Relaxed structures: Sr2HfSnO6

In Sr2HfSnO6, every Sn atom was replaced by Zr or Pb. Each began in the structure of Sr2HfSnO6, and the atoms and the lattice relaxed within its symmetry.

Sr2HfSnO6 (Fm-3m), unstable to distortion according to a learned potential, relaxed in PBEsol (VASP):
{"group": "Fm-3m", "cell": {"a": 8.155}, "sites": [["Hf", "4a", 0, 0, 0], ["O", "24e", 0, 0, 0.25], ["Sn", "4b", 0, 0, 0.5], ["Sr", "8c", 0.25, 0.25, 0.25]]}

Sr2HfZrO6 (Fm-3m), unstable to distortion according to a learned potential, relaxed in PBEsol (VASP):
{"group": "Fm-3m", "cell": {"a": 8.23}, "sites": [["Hf", "4a", 0, 0, 0], ["O", "24e", 0, 0, 0.2489], ["Sr", "8c", 0.25, 0.25, 0.25], ["Zr", "4b", 0, 0, 0.5]]}

Sr2HfZrO6 (Fm-3m), unstable to distortion according to a learned potential, relaxed in PBE (our DFT code):
{"group": "Fm-3m", "cell": {"a": 8.323}, "sites": [["Hf", "4a", 0, 0, 0], ["O", "24e", 0, 0, 0.2494], ["Sr", "8c", 0.25, 0.25, 0.25], ["Zr", "4b", 0, 0, 0.5]]}
